Relaxed structures: BaRuO3

In BaRuO3, one Ru atom in 6 (site 1 of 2) was replaced by In, Sb or Bi. All runs used one cell of 30 atoms, in which the atoms and the lattice relaxed.

BaRuO3 (R-3m), relaxed in HSE06:
{"group": "R-3m", "cell": {"a": 5.738, "c": 21.373}, "sites": [["Ba", "3a", 0, 0, 0], ["Ba", "6c", 0, 0, 0.2182], ["O", "9e", 0, 0.5, 0], ["O", "18h", 0.0237, 0.5119, 0.2258], ["Ru", "3b", 0, 0, 0.5], ["Ru", "6c", 0, 0, 0.383]]}

BaRuO3 (R-3m), relaxed in HSE12s:
{"group": "R-3m", "cell": {"a": 5.721, "c": 21.197}, "sites": [["Ba", "3a", 0, 0, 0], ["Ba", "6c", 0, 0, 0.2172], ["O", "9e", 0, 0.5, 0], ["O", "18h", 0.0235, 0.5117, 0.226], ["Ru", "3b", 0, 0, 0.5], ["Ru", "6c", 0, 0, 0.3827]]}

In substituting for Ru (site 1 of 2) in BaRuO3 (R-3m), 1 in 6, relaxed in r2SCAN:
{"group": "R-3m", "cell": {"a": 5.765, "c": 44.164}, "sites": [["Ba", "6c", 0, 0, 0.1366], ["Ba", "6c", 0, 0, 0.249], ["Ba", "6c", 0, 0, 0.3584], ["In", "3b", 0, 0, 0.5], ["O", "18h", 0.0029, 0.5015, 0.7479], ["O", "18h", 0.0217, 0.5109, 0.1328], ["O", "18h", 0.0238, 0.5119, 0.638], ["Ru", "3a", 0, 0, 0], ["Ru", "6c", 0, 0, 0.0574], ["Ru", "6c", 0, 0, 0.4379]]}

In substituting for Ru (site 1 of 2) in BaRuO3 (R-3m), 1 in 6, relaxed in PBEsol:
{"group": "R-3m", "cell": {"a": 5.704, "c": 44.278}, "sites": [["Ba", "6c", 0, 0, 0.1413], ["Ba", "6c", 0, 0, 0.251], ["Ba", "6c", 0, 0, 0.365], ["In", "3a", 0, 0, 0], ["O", "18h", 0.0031, 0.5015, 0.2477], ["O", "18h", 0.0203, 0.5101, 0.6323], ["O", "18h", 0.0221, 0.5111, 0.1381], ["Ru", "3b", 0, 0, 0.5], ["Ru", "6c", 0, 0, 0.0622], ["Ru", "6c", 0, 0, 0.4429]]}

In substituting for Ru (site 1 of 2) in BaRuO3 (R-3m), 1 in 6, relaxed in HSE06:
{"group": "R-3m", "cell": {"a": 5.757, "c": 43.854}, "sites": [["Ba", "6c", 0, 0, 0.1355], ["Ba", "6c", 0, 0, 0.2496], ["Ba", "6c", 0, 0, 0.3583], ["In", "3b", 0, 0, 0.5], ["O", "18h", 0.0025, 0.5013, 0.7482], ["O", "18h", 0.0242, 0.5121, 0.1323], ["O", "18h", 0.0245, 0.5122, 0.638], ["Ru", "3a", 0, 0, 0], ["Ru", "6c", 0, 0, 0.0569], ["Ru", "6c", 0, 0, 0.4377]]}

In substituting for Ru (site 1 of 2) in BaRuO3 (R-3m), 1 in 6, relaxed in HSE12s:
{"group": "R-3m", "cell": {"a": 5.737, "c": 43.551}, "sites": [["Ba", "6c", 0, 0, 0.1424], ["Ba", "6c", 0, 0, 0.2496], ["Ba", "6c", 0, 0, 0.3642], ["In", "3a", 0, 0, 0], ["O", "18h", 0.0008, 0.5004, 0.2482], ["O", "18h", 0.0238, 0.5119, 0.138], ["O", "18h", 0.0251, 0.5126, 0.6323], ["Ru", "3b", 0, 0, 0.5], ["Ru", "6c", 0, 0, 0.0624], ["Ru", "6c", 0, 0, 0.4431]]}

Sb substituting for Ru (site 1 of 2) in BaRuO3 (R-3m), 1 in 6, relaxed in r2SCAN:
{"group": "R-3m", "cell": {"a": 5.786, "c": 43.695}, "sites": [["Ba", "6c", 0, 0, 0.142], ["Ba", "6c", 0, 0, 0.2482], ["Ba", "6c", 0, 0, 0.3624], ["O", "18h", 0.0065, 0.5033, 0.2495], ["O", "18h", 0.0221, 0.511, 0.1376], ["O", "18h", 0.0266, 0.5133, 0.6375], ["Ru", "3b", 0, 0, 0.5], ["Ru", "6c", 0, 0, 0.0617], ["Ru", "6c", 0, 0, 0.4422], ["Sb", "3a", 0, 0, 0]]}

Sb substituting for Ru (site 1 of 2) in BaRuO3 (R-3m), 1 in 6, relaxed in PBEsol:
{"group": "R-3m", "cell": {"a": 5.721, "c": 43.807}, "sites": [["Ba", "6c", 0, 0, 0.1359], ["Ba", "6c", 0, 0, 0.2529], ["Ba", "6c", 0, 0, 0.3581], ["O", "18h", 0.0066, 0.5033, 0.7493], ["O", "18h", 0.0202, 0.5101, 0.6377], ["O", "18h", 0.0248, 0.5124, 0.1368], ["Ru", "3a", 0, 0, 0], ["Ru", "6c", 0, 0, 0.0576], ["Ru", "6c", 0, 0, 0.4384], ["Sb", "3b", 0, 0, 0.5]]}

Sb substituting for Ru (site 1 of 2) in BaRuO3 (R-3m), 1 in 6, relaxed in HSE06:
{"group": "R-3m", "cell": {"a": 5.777, "c": 43.332}, "sites": [["Ba", "6c", 0, 0, 0.1421], ["Ba", "6c", 0, 0, 0.2476], ["Ba", "6c", 0, 0, 0.3626], ["O", "18h", 0.0068, 0.5034, 0.2494], ["O", "18h", 0.0228, 0.5114, 0.1375], ["O", "18h", 0.0285, 0.5143, 0.6373], ["Ru", "3b", 0, 0, 0.5], ["Ru", "6c", 0, 0, 0.0619], ["Ru", "6c", 0, 0, 0.4425], ["Sb", "3a", 0, 0, 0]]}

Sb substituting for Ru (site 1 of 2) in BaRuO3 (R-3m), 1 in 6, relaxed in HSE12s:
{"group": "R-3m", "cell": {"a": 5.758, "c": 43.026}, "sites": [["Ba", "6c", 0, 0, 0.1378], ["Ba", "6c", 0, 0, 0.2529], ["Ba", "6c", 0, 0, 0.3573], ["O", "18h", 0.0058, 0.5029, 0.7494], ["O", "18h", 0.0225, 0.5113, 0.6375], ["O", "18h", 0.0296, 0.5148, 0.1373], ["Ru", "3a", 0, 0, 0], ["Ru", "6c", 0, 0, 0.0576], ["Ru", "6c", 0, 0, 0.438], ["Sb", "3b", 0, 0, 0.5]]}

Bi substituting for Ru (site 1 of 2) in BaRuO3 (R-3m), 1 in 6, relaxed in r2SCAN:
{"group": "R-3m", "cell": {"a": 5.754, "c": 45.991}, "sites": [["Ba", "6c", 0, 0, 0.1421], ["Ba", "6c", 0, 0, 0.2455], ["Ba", "6c", 0, 0, 0.3723], ["Bi", "3a", 0, 0, 0], ["O", "18h", 0.0025, 0.5012, 0.2452], ["O", "18h", 0.0222, 0.5111, 0.1391], ["O", "18h", 0.0269, 0.5135, 0.6291], ["Ru", "3b", 0, 0, 0.5], ["Ru", "6c", 0, 0, 0.0641], ["Ru", "6c", 0, 0, 0.4452]]}

Bi substituting for Ru (site 1 of 2) in BaRuO3 (R-3m), 1 in 6, relaxed in PBEsol:
{"group": "R-3m", "cell": {"a": 5.691, "c": 46.123}, "sites": [["Ba", "6c", 0, 0, 0.1266], ["Ba", "6c", 0, 0, 0.2545], ["Ba", "6c", 0, 0, 0.3582], ["Bi", "3b", 0, 0, 0.5], ["O", "18h", 0.0021, 0.501, 0.7449], ["O", "18h", 0.0207, 0.5103, 0.6392], ["O", "18h", 0.0248, 0.5124, 0.1283], ["Ru", "3a", 0, 0, 0], ["Ru", "6c", 0, 0, 0.0547], ["Ru", "6c", 0, 0, 0.4356]]}

Bi substituting for Ru (site 1 of 2) in BaRuO3 (R-3m), 1 in 6, relaxed in HSE06:
{"group": "R-3m", "cell": {"a": 5.761, "c": 44.78}, "sites": [["Ba", "6c", 0, 0, 0.1421], ["Ba", "6c", 0, 0, 0.2452], ["Ba", "6c", 0, 0, 0.3698], ["Bi", "3a", 0, 0, 0], ["O", "18h", 0.0046, 0.5023, 0.2467], ["O", "18h", 0.0232, 0.5116, 0.1385], ["O", "18h", 0.0291, 0.5146, 0.6325], ["Ru", "3b", 0, 0, 0.5], ["Ru", "6c", 0, 0, 0.0633], ["Ru", "6c", 0, 0, 0.4443]]}

Bi substituting for Ru (site 1 of 2) in BaRuO3 (R-3m), 1 in 6, relaxed in HSE12s:
{"group": "R-3m", "cell": {"a": 5.755, "c": 43.921}, "sites": [["Ba", "6c", 0, 0, 0.1329], ["Ba", "6c", 0, 0, 0.2545], ["Ba", "6c", 0, 0, 0.3572], ["Bi", "3b", 0, 0, 0.5], ["O", "18h", 0.0049, 0.5025, 0.7477], ["O", "18h", 0.0229, 0.5115, 0.638], ["O", "18h", 0.0271, 0.5135, 0.1342], ["Ru", "3a", 0, 0, 0], ["Ru", "6c", 0, 0, 0.0564], ["Ru", "6c", 0, 0, 0.4369]]}
